Crystal record: Li9Si4 (P63/mmc)

Li9Si4 was built from Li9Ge4 (P63/mmc) by replacing Ge by Si.

Method
The geometry is from PBE (GPAW, 550 eV cutoff) under symmetry constraints. Values from the machine-learned potential MACE-MPA-0 follow a separate relaxation.

Computing times, on virtual CPUs of a shared server
Method | k-points | One run
PBE (GPAW) | 8×8×1 | 3.2 min on 2 CPUs
r2SCAN (VASP) | 8×8×1 | not given
MACE-MPA-0 | n/a | 1.1 s on 1 CPU
One run is the wall time to compute the 26-atom cell from scratch, at fixed geometry with those k-points, plus any analysis of its bands, orbitals and charges, which differs between methods.

The density of states is a broadened average over interpolated bands, and can be 20% or more from the value at the Fermi level itself.

Properties
Method | Formation energy (eV/atom) | Volume per atom (Å³) | Bulk modulus (GPa) | Density of states within 0.4 eV of E_F (states/eV per atom)
PBE | −0.250 | 15.09 | n/a | 0.21
MACE-MPA-0 | −0.247 | 15.23 | 40 | n/a

It has no band gap in PBE, and the states at the Fermi level are mainly Si p.

Stability
At 0 K, MACE-MPA-0 finds no imaginary vibration at the zone centre.

Structure
{"space_group": "P63/mmc (No. 194)", "abc_angstrom": [4.409, 4.409, 23.304], "angles": [90, 90, 120], "sites": [["Li", "2d", 0.6667, 0.3333, 0.25], ["Li", "4f", 0.6667, 0.3333, 0.0161], ["Li", "4f", 0.6667, 0.3333, 0.1311], ["Li", "4f", 0.3333, 0.6667, 0.0938], ["Li", "4e", 0, 0, 0.1745], ["Si", "4e", 0, 0, 0.052], ["Si", "4f", 0.3333, 0.6667, 0.201]]}